Relaxed structures: Li2ZrN2

In Li2ZrN2, every Zr atom was replaced by Sn or Hf. Each began in the structure of Li2ZrN2, and the atoms and the lattice relaxed within its symmetry.

Li2SnN2 (P-3m1), relaxed in PBE (VASP):
{"group": "P-3m1", "cell": {"a": 3.291, "c": 5.492}, "sites": [["Li", "2d", "1/3", "2/3", 0.3781], ["N", "2d", "1/3", "2/3", 0.7725], ["Sn", "1a", 0, 0, 0]]}

Li2HfN2 (P-3m1), relaxed in PBE (VASP):
{"group": "P-3m1", "cell": {"a": 3.251, "c": 5.462}, "sites": [["Hf", "1a", 0, 0, 0], ["Li", "2d", "1/3", "2/3", 0.3818], ["N", "2d", "1/3", "2/3", 0.7792]]}
